Crystal record: Mn5ZnGa2 (I4/mmm)

The starting structure is a calculated one from the Alexandria database (agm005963800).

How was it computed?
PBEsol: plane-wave DFT (our DFT code), gave the structure
HSE06: hybrid DFT (our DFT code), at the PBEsol geometry
r2SCAN+SOC: meta-GGA DFT (VASP), at the PBEsol geometry

Computing times, on virtual CPUs of a shared AMD EPYC server
Method | k-points | One run
PBEsol (our DFT code) | 10×10×10 | 90 s on 1 CPU
r2SCAN+SOC (VASP) | 10×10×10 | not given
r2SCAN (our DFT code) | 10×10×10 | 54 s on 2 CPUs
HSE06 (our DFT code) | 10×10×10 | 2.3 min on 16 CPUs
HSE12 (our DFT code) | 10×10×10 | 1.8 min on 16 CPUs
PBEsol+DMFT (w2dynamics) | 10×10×10 | not given
One run is the wall time to compute the 8-atom cell from scratch, at fixed geometry with those k-points, plus any analysis of its bands, orbitals and charges, which differs between methods. DMFT's k-points and times are for primitive cells, which can have fewer atoms, and one run covers its bands and all the iterations of its loop.

HSE06 tends to make a metal's bands too wide and its moments too large, so a GGA is often nearer to measurement. The density of states is a broadened average over interpolated bands, and can be 20% or more from the value at the Fermi level itself. Bulk Mn5ZnGa2 was computed with parallel spins. At its relaxed geometry under PBEsol, the lower of two antiparallel starts ends about 20 meV per magnetic atom higher, and no other order was tried.

Where are the atoms?
The crystal is tetragonal (I4/mmm). Its primitive cell in extended XYZ format, in Å:
8
Lattice="0 -3.7508 0 -3.7508 0 0 1.8754 -1.8754 -6.9924" pbc="T T T"
Mn 0 0 0
Mn -1.875 -3.751 -5.284
Mn 0 -1.875 -1.709
Mn 0 -1.875 -5.284
Mn -1.875 -3.751 -1.709
Zn -1.875 -1.875 0
Ga -1.875 -1.875 -3.495
Ga 0 -3.751 -3.498

What is known of its stability?
At 0 K, PBEsol finds no imaginary vibration at the zone centre.

What does the calculation predict?
Property | Method and value
Spin moment per atom (μB) | HSE06 gives 2.18, r2SCAN+SOC gives 1.87
Density of states at E_F (states/eV per atom) | HSE06 gives 0.35, r2SCAN+SOC gives 0.74

PBEsol in the program Quantum ESPRESSO has no result, as it failed a test of convergence. Local-orbital LDA in the program CP2K has no result, as it didn't converge within the allowed steps. Dynamical mean-field theory (PBEsol+DMFT in w2dynamics; U = 6 eV and J = 0.76 eV on Mn d) describes the paramagnet at 600 K. Such results depend on U and J. The paramagnet is a bad metal, in which d electrons of Mn scatter too strongly to form quasiparticles, so it has no mass enhancement. It has unscreened d moments of up to 2.4 μB.